Crystal record: CsYS2O8 (P-3m1)

CsYS2O8 was modelled from RbScS2O8 (P-3m1) by replacing Rb by Cs, then replacing Sc by Y.

Method
Our DFT code relaxed the cell in r2SCAN, with our DFT code's soft PAW datasets, plane waves to 500 eV, Gaussian smearing of 0.02 eV. A copy was also relaxed with the hybrid HSE06 (VASP), PBEsol (our DFT code) and the machine-learned potential SevenNet-0.

Computing times, on virtual CPUs of a shared AMD EPYC server
Method | k-points | One run
r2SCAN (our DFT code) | 6×6×3 | 30 s on 1 CPU
PBEsol (our DFT code) | 6×6×3 | 24 s on 1 CPU
r2SCAN+D3(BJ)-ATM (our DFT code) | 6×6×3 | 17 s on 1 CPU
RS-DDH (our DFT code) | 3×3×2 | 43 s on 1 CPU
HSE06 (VASP) | 3×3×2 | not given
SevenNet-0 | n/a | under 1 s on 1 CPU
One run is the wall time to compute the 12-atom cell from scratch, at fixed geometry with those k-points, plus any analysis of its bands, orbitals and charges, which differs between methods. One run of RS-DDH (our DFT code) leaves out the run for its permittivity. Semilocal runs correct the energies, forces and stresses of HSE06 (VASP) for a coarse k-mesh, and a single run's time leaves them out.

The formation energy's elemental references include the S8 molecule. The HSE06 k-mesh is coarse, which can put its gap about 0.05 eV off.

Structure
Trigonal, P-3m1 (No. 164), with a = 5.466 Å, c = 8.580 Å
O 2d (1/3, 2/3, 0.112), 6i (0.1867, 0.3733, 0.342)
S 2d (1/3, 2/3, 0.281)
Y 1b (0, 0, 1/2)
Cs 1a (0, 0, 0)

Properties
Band gap (eV): r2SCAN gives 5.94, HSE06 gives 7.19, PBEsol gives 5.29
Formation energy (eV/atom): r2SCAN gives −2.276, HSE06 gives −2.294, PBEsol gives −2.198, SevenNet-0 gives −2.149
Volume per atom (Å³): r2SCAN gives 18.50, HSE06 gives 18.69, PBEsol gives 18.37, SevenNet-0 gives 19.19
Mean static permittivity: r2SCAN gives 6.1, PBEsol gives 7.1
Bulk modulus (GPa): PBEsol gives 26
Harmonic-mean electron mass (m_e): r2SCAN gives 0.878, PBEsol gives 0.839
Long-wavelength refractive index: r2SCAN gives 1.52, PBEsol gives 1.57
Shear modulus (GPa): PBEsol gives 7
Debye temperature from elasticity (K): PBEsol gives 186

In r2SCAN the gap is indirect; the valence edge is mainly O p; the conduction edge is mainly Y d. The hybrid RS-DDH in our DFT code disagrees on the band gap, giving 9.52 eV.

Stability
At 0 K, r2SCAN finds it unstable, with imaginary vibration at the zone centre (down to 56i cm⁻¹).